Relaxed structures: Ag3AsO4

A uniaxial stress strained Ag3AsO4 along [11-20]. Positive strain is tensile. Indices refer to the conventional cell of the ordered crystal (R3c). The atoms and the rest of the lattice relaxed, so that the only stress is the imposed one.

Ag3AsO4 (R3c), -1% uniaxial strain along [11-20], relaxed in r2SCAN (VASP):
{"group": "Cc", "cell": {"a": 8.733, "b": 8.611, "c": 6.161, "beta": 90.01}, "sites": [["Ag", "4a", 0.116, 0.1481, 0.7647], ["Ag", "4a", 0.2645, 0.4988, 0.9678], ["Ag", "4a", 0.3665, 0.1028, 0.2615], ["As", "4a", 0.0121, 0.2504, 0.2625], ["O", "4a", 0.0083, 0.0951, 0.4369], ["O", "4a", 0.021, 0.4178, 0.4129], ["O", "4a", 0.1734, 0.2378, 0.1045], ["O", "4a", 0.353, 0.2489, 0.6042]]}

Ag3AsO4 (R3c), -1% uniaxial strain along [11-20], relaxed in PBEsol (VASP):
{"group": "Cc", "cell": {"a": 8.6, "b": 8.62, "c": 6.122, "beta": 91.27}, "sites": [["Ag", "4a", 0.112, 0.1524, 0.7694], ["Ag", "4a", 0.2672, 0.4967, 0.9601], ["Ag", "4a", 0.3648, 0.0967, 0.2622], ["As", "4a", 0.0123, 0.2505, 0.2626], ["O", "4a", 0.0088, 0.0958, 0.4439], ["O", "4a", 0.0247, 0.4213, 0.4121], ["O", "4a", 0.1768, 0.2343, 0.1047], ["O", "4a", 0.3482, 0.2491, 0.5999]]}

Ag3AsO4 (R3c), -0.5% uniaxial strain along [11-20], relaxed in r2SCAN (VASP):
{"group": "Cc", "cell": {"a": 8.708, "b": 8.654, "c": 6.153, "beta": 90.05}, "sites": [["Ag", "4a", 0.1157, 0.1476, 0.7652], ["Ag", "4a", 0.2643, 0.4986, 0.968], ["Ag", "4a", 0.3668, 0.1021, 0.2621], ["As", "4a", 0.0121, 0.2502, 0.2623], ["O", "4a", 0.0085, 0.0954, 0.4365], ["O", "4a", 0.0206, 0.4168, 0.413], ["O", "4a", 0.174, 0.2382, 0.1045], ["O", "4a", 0.3527, 0.2494, 0.6034]]}

Ag3AsO4 (R3c), -0.5% uniaxial strain along [11-20], relaxed in PBEsol (VASP):
{"group": "Cc", "cell": {"a": 8.579, "b": 8.663, "c": 6.113, "beta": 91.38}, "sites": [["Ag", "4a", 0.1118, 0.1524, 0.77], ["Ag", "4a", 0.2671, 0.4965, 0.9596], ["Ag", "4a", 0.3648, 0.0953, 0.2629], ["As", "4a", 0.0123, 0.2502, 0.2625], ["O", "4a", 0.0088, 0.0962, 0.444], ["O", "4a", 0.0247, 0.4203, 0.4121], ["O", "4a", 0.1774, 0.2342, 0.1051], ["O", "4a", 0.3481, 0.2497, 0.5988]]}

Ag3AsO4 (R3c), +0.5% uniaxial strain along [11-20], relaxed in r2SCAN (VASP):
{"group": "Cc", "cell": {"a": 8.656, "b": 8.741, "c": 6.137, "beta": 90.22}, "sites": [["Ag", "4a", 0.1149, 0.1472, 0.7665], ["Ag", "4a", 0.2643, 0.4983, 0.9676], ["Ag", "4a", 0.3669, 0.1, 0.2635], ["As", "4a", 0.0122, 0.2499, 0.262], ["O", "4a", 0.0091, 0.0961, 0.4359], ["O", "4a", 0.0202, 0.4149, 0.4131], ["O", "4a", 0.1752, 0.2387, 0.1046], ["O", "4a", 0.3521, 0.2505, 0.6016]]}

Ag3AsO4 (R3c), +0.5% uniaxial strain along [11-20], relaxed in PBEsol (VASP):
{"group": "Cc", "cell": {"a": 8.535, "b": 8.75, "c": 6.095, "beta": 91.47}, "sites": [["Ag", "4a", 0.1111, 0.152, 0.771], ["Ag", "4a", 0.2671, 0.4966, 0.9588], ["Ag", "4a", 0.3649, 0.0934, 0.2644], ["As", "4a", 0.0124, 0.2498, 0.2623], ["O", "4a", 0.0086, 0.097, 0.4438], ["O", "4a", 0.0245, 0.4184, 0.4122], ["O", "4a", 0.1786, 0.2341, 0.1055], ["O", "4a", 0.3477, 0.2503, 0.597]]}

Ag3AsO4 (R3c), +1% uniaxial strain along [11-20], relaxed in r2SCAN (VASP):
{"group": "Cc", "cell": {"a": 8.629, "b": 8.785, "c": 6.13, "beta": 90.35}, "sites": [["Ag", "4a", 0.1143, 0.1472, 0.7673], ["Ag", "4a", 0.2645, 0.4982, 0.9671], ["Ag", "4a", 0.367, 0.0991, 0.2642], ["As", "4a", 0.0122, 0.2497, 0.2619], ["O", "4a", 0.0094, 0.0965, 0.4356], ["O", "4a", 0.0201, 0.414, 0.4133], ["O", "4a", 0.1758, 0.239, 0.1048], ["O", "4a", 0.3517, 0.2508, 0.6008]]}

Ag3AsO4 (R3c), +1% uniaxial strain along [11-20], relaxed in PBEsol (VASP):
{"group": "Cc", "cell": {"a": 8.513, "b": 8.794, "c": 6.085, "beta": 91.55}, "sites": [["Ag", "4a", 0.1109, 0.152, 0.7716], ["Ag", "4a", 0.267, 0.4967, 0.9581], ["Ag", "4a", 0.3649, 0.0922, 0.2652], ["As", "4a", 0.0124, 0.2496, 0.2622], ["O", "4a", 0.0085, 0.0974, 0.4439], ["O", "4a", 0.0245, 0.4174, 0.4122], ["O", "4a", 0.1792, 0.2339, 0.1058], ["O", "4a", 0.3475, 0.2507, 0.596]]}

Ag3AsO4 (R3c), +1% uniaxial strain along [11-20], other dimensions held, relaxed in r2SCAN (VASP):
{"group": "Cc", "cell": {"a": 8.682, "b": 8.785, "c": 6.145, "beta": 90.15}, "sites": [["Ag", "4a", 0.1148, 0.1473, 0.7667], ["Ag", "4a", 0.2642, 0.4983, 0.9671], ["Ag", "4a", 0.3669, 0.0993, 0.2638], ["As", "4a", 0.0123, 0.2497, 0.2621], ["O", "4a", 0.0079, 0.0974, 0.4372], ["O", "4a", 0.0209, 0.4148, 0.4114], ["O", "4a", 0.1751, 0.2371, 0.1051], ["O", "4a", 0.3528, 0.2506, 0.6016]]}

Ag3AsO4 (R3c), +1% uniaxial strain along [11-20], other dimensions held, relaxed in PBEsol (VASP):
{"group": "Cc", "cell": {"a": 8.557, "b": 8.794, "c": 6.104, "beta": 91.42}, "sites": [["Ag", "4a", 0.111, 0.1526, 0.7714], ["Ag", "4a", 0.2672, 0.4968, 0.9577], ["Ag", "4a", 0.3646, 0.0922, 0.2651], ["As", "4a", 0.0124, 0.2496, 0.2623], ["O", "4a", 0.0071, 0.0988, 0.4458], ["O", "4a", 0.0257, 0.4185, 0.4095], ["O", "4a", 0.1784, 0.2315, 0.1062], ["O", "4a", 0.3484, 0.2505, 0.5969]]}
